Relaxed structures: GdPd2Si

Films of GdPd2Si with (100) faces were cut to different thicknesses. Each has the bulk's composition, and bare surfaces. The in-plane lattice was held at the bulk's, and all atoms relaxed.

The (100) surface of GdPd2Si (Pnma), 3.7 Å film, spin-polarized, relaxed in PBEsol:
8
Lattice="6.8907 0 0 0 5.5022 0 0 0 15.5767" pbc="T T F"
Gd 1.723 2.052 6.337
Si 5.168 5.216 6.882
Pd 0.318 4.168 7.596
Pd 3.127 4.168 7.596
Pd 3.764 1.334 7.981
Pd 6.573 1.334 7.981
Si 1.723 0.286 8.695
Gd 5.168 3.45 9.239

The (100) surface of GdPd2Si (Pnma), 3.7 Å film, spin-polarized, relaxed in r2SCAN:
8
Lattice="6.9132 0 0 0 5.5592 0 0 0 15.5767" pbc="T T F"
Gd 1.728 2.056 6.363
Si 5.185 5.307 6.862
Pd 0.317 4.223 7.571
Pd 3.139 4.223 7.571
Pd 3.774 1.337 8.005
Pd 6.596 1.337 8.005
Si 1.728 0.253 8.714
Gd 5.185 3.503 9.214

The (100) surface of GdPd2Si (Pnma), 7.3 Å film, spin-polarized, relaxed in PBEsol:
16
Lattice="6.8907 0 0 0 5.5022 0 0 0 19.2374" pbc="T T F"
Pd 0.354 4.971 6.692
Pd 3.091 4.971 6.692
Si 5.168 0.736 6.937
Gd 1.723 1.984 7.447
Gd 5.168 3.478 7.99
Si 1.723 4.744 8.653
Pd 3.802 0.563 9.169
Pd 6.534 0.563 9.169
Pd 0.357 3.314 10.068
Pd 3.089 3.314 10.068
Si 5.168 1.993 10.584
Gd 1.723 0.727 11.248
Gd 5.168 4.735 11.791
Si 1.723 3.487 12.301
Pd 3.8 2.22 12.545
Pd 6.536 2.22 12.545

The (100) surface of GdPd2Si (Pnma), 7.3 Å film, spin-polarized, relaxed in r2SCAN:
16
Lattice="6.9132 0 0 0 5.5592 0 0 0 19.2374" pbc="T T F"
Pd 0.353 5.024 6.66
Pd 3.104 5.024 6.66
Si 5.185 0.756 6.899
Gd 1.728 1.977 7.427
Gd 5.185 3.521 7.988
Si 1.728 4.767 8.634
Pd 3.81 0.584 9.154
Pd 6.56 0.584 9.154
Pd 0.353 3.364 10.084
Pd 3.103 3.364 10.084
Si 5.185 1.987 10.603
Gd 1.728 0.741 11.249
Gd 5.185 4.756 11.811
Si 1.728 3.535 12.339
Pd 3.809 2.245 12.577
Pd 6.56 2.245 12.577
